Crystal record: V6CN5 (P-3m1)

This crystal was built from Ti6CN5 (P-3m1; itself made from TiN by substitution) by replacing Ti by V.

Method
The geometry is from r2SCAN (our DFT code, 500 eV cutoff) under symmetry constraints. Values from the hybrid HSE06 (our DFT code) and PBEsol (our DFT code) follow a separate relaxation.

Computing times, on virtual CPUs of a shared AMD EPYC server
Method | k-points | One run
r2SCAN (our DFT code) | 13×13×2 | 42 s on 1 CPU
PBEsol (our DFT code) | 13×13×2 | 39 s on 1 CPU
mBEEF (VASP) | 13×13×2 | not given
r2SCAN+SOC (our DFT code) | 13×13×2 | 98 s on 1 CPU
HSE06 (our DFT code) | 12×12×2 | 51 s on 4 CPUs
One run is the wall time to compute the 12-atom cell from scratch, at fixed geometry with those k-points, plus any analysis of its bands, orbitals and charges, which differs between methods.

A machine-learned potential finds that this structure, once disturbed, distorts and gains at least 9 meV per atom. The formation energy's elemental references include diamond-cubic C. HSE06 tends to make a metal's bands too wide and its moments too large, so a GGA is often nearer to measurement. The density of states is a broadened average over interpolated bands, and can be 20% or more from the value at the Fermi level itself.

Structure
{"space_group": "P-3m1 (No. 164)", "abc_angstrom": [2.903, 2.903, 14.257], "angles": [90, 90, 120], "sites": [["C", "1a", 0, 0, 0], ["N", "2d", 0.3333, 0.6667, 0.1689], ["N", "2d", 0.6667, 0.3333, 0.3346], ["N", "1b", 0, 0, 0.5], ["V", "2c", 0, 0, 0.2526], ["V", "2d", 0.6667, 0.3333, 0.0796], ["V", "2d", 0.3333, 0.6667, 0.4163]]}

Properties
Property | r2SCAN | HSE06 | PBEsol
Formation energy (eV/atom) | −1.064 | −0.946 | −1.065
Volume per atom (Å³) | 8.67 | 8.51 | 8.50
Bulk modulus (GPa) | n/a | n/a | 339
Density of states within 0.4 eV of E_F (states/eV per atom) | 0.77 | 0.45 | 0.76
Shear modulus (GPa) | n/a | n/a | 189

It has no band gap in r2SCAN, and the states at the Fermi level are mainly V d. It has none in HSE06 either.

Stability
At 0 K, PBEsol finds no imaginary vibration at the zone centre, though the machine-learned potential PET-OMat-S finds it unstable, with imaginary vibration in a supercell of 48 atoms (down to 171i cm⁻¹).